Computed properties of LaAg2Sn2 (I4/mmm)

This crystal was built from LaAg2Si2 (I4/mmm) by replacing Si by Sn.

Structure relaxed by r2SCAN in the program VASP. Also run on that structure: RPA@r2SCAN (VASP). Relaxed separately: PBEsol (VASP) and the machine-learned potential PET-OMat-S.

Computing times, on virtual CPUs of a shared AMD EPYC server
Method | k-points | One run
r2SCAN (VASP) | 9×9×9 | not given
r2SCAN (GPAW) | 9×9×9 | 7.1 min on 8 CPUs
PBEsol (VASP) | 9×9×9 | not given
LAK (VASP) | 9×9×9 | not given
SCAN+rVV10 (VASP) | 9×9×9 | not given
RPA@r2SCAN (VASP) | n/a | not given
PET-OMat-S | n/a | under 1 s on 1 CPU
One run is the wall time to compute the 5-atom cell from scratch, at fixed geometry with those k-points, plus any analysis of its bands, orbitals and charges, which differs between methods. The RPA's time for a cell covers about twenty starts of its program, on the primitive cell and several k-meshes, which count as one run.

The RPA's numerical error is about 5 meV per atom in a crystal with a clear gap and 15 in one without, or at times three times that, so it doesn't resolve smaller differences. The density of states is a broadened average over interpolated bands, and can be 20% or more from the value at the Fermi level itself.

Property | Method and value
Formation energy (eV/atom) | r2SCAN gives −0.480, PBEsol gives −0.479, RPA@r2SCAN gives −0.445, PET-OMat-S gives −0.447
Volume per atom (Å³) | r2SCAN gives 24.71, PBEsol gives 23.79, PET-OMat-S gives 25.07
Bulk modulus (GPa) | PET-OMat-S gives 64
Density of states at E_F (states/eV per atom) | r2SCAN gives 0.25, PBEsol gives 0.27

It has no band gap in r2SCAN.

At 0 K, PET-OMat-S finds no imaginary vibration in a supercell of 40 atoms.

data_LaAg2Sn2
_symmetry_space_group_name_H-M 'I4/mmm'
_symmetry_Int_Tables_number 139
_cell_length_a 4.565
_cell_length_b 4.565
_cell_length_c 11.856
_cell_angle_alpha 90
_cell_angle_beta 90
_cell_angle_gamma 90
loop_
_atom_site_label
_atom_site_fract_x
_atom_site_fract_y
_atom_site_fract_z
Sn1 0 0 0.3826
Ag1 0 0.5 0.25
La1 0 0 0